Relaxed structures: V2O3

Biaxial strain was applied to V2O3 in the (10-10) plane. Positive strain is tensile. The atoms and the rest of the lattice relaxed, so that the only stress is the imposed one.

V2O3 (R-3c), -1.2% biaxial strain in the (10-10) plane, spin-polarized, relaxed in r2SCAN:
{"group": "C2/c", "cell": {"a": 8.774, "b": 4.913, "c": 5.488, "beta": 122.76}, "sites": [["O", "4e", 0, 0.0624, 0.25], ["O", "8f", 0.1578, 0.4079, 0.7575], ["V", "8f", 0.0946, 0.2511, 0.0429]]}

V2O3 (R-3c), -1.2% biaxial strain in the (10-10) plane, spin-polarized, relaxed in PBEsol (doubtful):
{"group": "C2/c", "cell": {"a": 8.38, "b": 4.717, "c": 5.463, "beta": 120.92}, "sites": [["O", "4e", 0, 0.0793, 0.25], ["O", "8f", 0.1634, 0.4111, 0.7519], ["V", "8f", 0.0891, 0.2501, 0.0197]]}

V2O3 (R-3c), -1.2% biaxial strain in the (10-10) plane, spin-polarized, relaxed in HSE06:
{"group": "C2/c", "cell": {"a": 8.826, "b": 4.971, "c": 5.421, "beta": 122.82}, "sites": [["O", "4e", 0, 0.0532, 0.25], ["O", "8f", 0.1519, 0.4013, 0.75], ["V", "8f", 0.1019, 0.25, 0.0543]]}

V2O3 (R-3c), -1.2% biaxial strain in the (10-10) plane, spin-polarized, relaxed in HSEsol:
{"group": "C2/c", "cell": {"a": 8.747, "b": 4.924, "c": 5.385, "beta": 122.75}, "sites": [["O", "4e", 0, 0.0537, 0.25], ["O", "8f", 0.152, 0.4012, 0.7502], ["V", "8f", 0.1014, 0.25, 0.0531]]}

V2O3 (R-3c), -2.4% biaxial strain in the (10-10) plane, spin-polarized, relaxed in r2SCAN:
{"group": "C2/c", "cell": {"a": 8.887, "b": 4.854, "c": 5.468, "beta": 123.53}, "sites": [["O", "4e", 0, 0.0655, 0.25], ["O", "8f", 0.1581, 0.4073, 0.7599], ["V", "8f", 0.0949, 0.2504, 0.0433]]}

V2O3 (R-3c), -2.4% biaxial strain in the (10-10) plane, spin-polarized, relaxed in PBEsol (doubtful):
{"group": "C2/c", "cell": {"a": 8.505, "b": 4.66, "c": 5.446, "beta": 121.79}, "sites": [["O", "4e", 0, 0.0828, 0.25], ["O", "8f", 0.1641, 0.4091, 0.7549], ["V", "8f", 0.0882, 0.2504, 0.0204]]}

V2O3 (R-3c), -2.4% biaxial strain in the (10-10) plane, spin-polarized, relaxed in HSE06:
{"group": "C2/c", "cell": {"a": 8.944, "b": 4.91, "c": 5.394, "beta": 123.46}, "sites": [["O", "4e", 0, 0.0533, 0.25], ["O", "8f", 0.152, 0.4005, 0.7502], ["V", "8f", 0.1029, 0.2495, 0.0558]]}

V2O3 (R-3c), -2.4% biaxial strain in the (10-10) plane, spin-polarized, relaxed in HSEsol:
{"group": "C2/c", "cell": {"a": 8.869, "b": 4.864, "c": 5.36, "beta": 123.43}, "sites": [["O", "4e", 0, 0.054, 0.25], ["O", "8f", 0.1521, 0.4002, 0.7505], ["V", "8f", 0.1024, 0.2496, 0.0547]]}

V2O3 (R-3c), -3.6% biaxial strain in the (10-10) plane, spin-polarized, relaxed in r2SCAN:
{"group": "C2/c", "cell": {"a": 8.995, "b": 4.794, "c": 5.449, "beta": 124.27}, "sites": [["O", "4e", 0, 0.0689, 0.25], ["O", "8f", 0.158, 0.4062, 0.7618], ["V", "8f", 0.0956, 0.2495, 0.0443]]}

V2O3 (R-3c), -3.6% biaxial strain in the (10-10) plane, spin-polarized, relaxed in PBEsol (doubtful):
{"group": "C2/c", "cell": {"a": 8.646, "b": 4.603, "c": 5.437, "beta": 122.77}, "sites": [["O", "4e", 0, 0.0863, 0.25], ["O", "8f", 0.1649, 0.4069, 0.759], ["V", "8f", 0.0871, 0.251, 0.0216]]}

V2O3 (R-3c), -3.6% biaxial strain in the (10-10) plane, spin-polarized, relaxed in HSE06:
{"group": "C2/c", "cell": {"a": 9.06, "b": 4.85, "c": 5.371, "beta": 124.15}, "sites": [["O", "4e", 0, 0.0543, 0.25], ["O", "8f", 0.1523, 0.3993, 0.7507], ["V", "8f", 0.1038, 0.249, 0.0574]]}

V2O3 (R-3c), -3.6% biaxial strain in the (10-10) plane, spin-polarized, relaxed in HSEsol:
{"group": "C2/c", "cell": {"a": 8.987, "b": 4.804, "c": 5.338, "beta": 124.14}, "sites": [["O", "4e", 0, 0.0552, 0.25], ["O", "8f", 0.1523, 0.3988, 0.751], ["V", "8f", 0.1033, 0.2491, 0.0563]]}

V2O3 (R-3c), -3.6% biaxial strain in the (10-10) plane, other dimensions held, spin-polarized, relaxed in r2SCAN:
{"group": "C2/c", "cell": {"a": 8.613, "b": 4.794, "c": 5.34, "beta": 122.52}, "sites": [["O", "4e", 0, 0.0657, 0.25], ["O", "8f", 0.1597, 0.4073, 0.7581], ["V", "8f", 0.0943, 0.2512, 0.0415]]}

V2O3 (R-3c), -3.6% biaxial strain in the (10-10) plane, other dimensions held, spin-polarized, relaxed in PBEsol (doubtful):
{"group": "C2/c", "cell": {"a": 8.27, "b": 4.603, "c": 5.339, "beta": 121.09}, "sites": [["O", "4e", 0, 0.0849, 0.25], ["O", "8f", 0.1655, 0.4111, 0.7523], ["V", "8f", 0.0887, 0.2502, 0.0185]]}

V2O3 (R-3c), -3.6% biaxial strain in the (10-10) plane, other dimensions held, spin-polarized, relaxed in HSE06:
{"group": "C2/c", "cell": {"a": 8.714, "b": 4.85, "c": 5.31, "beta": 123.16}, "sites": [["O", "4e", 0, 0.0555, 0.25], ["O", "8f", 0.1522, 0.4004, 0.7502], ["V", "8f", 0.1024, 0.2497, 0.0554]]}

V2O3 (R-3c), -3.6% biaxial strain in the (10-10) plane, other dimensions held, spin-polarized, relaxed in HSEsol:
{"group": "C2/c", "cell": {"a": 8.632, "b": 4.804, "c": 5.273, "beta": 123.07}, "sites": [["O", "4e", 0, 0.056, 0.25], ["O", "8f", 0.1523, 0.4003, 0.7503], ["V", "8f", 0.1018, 0.2497, 0.0541]]}
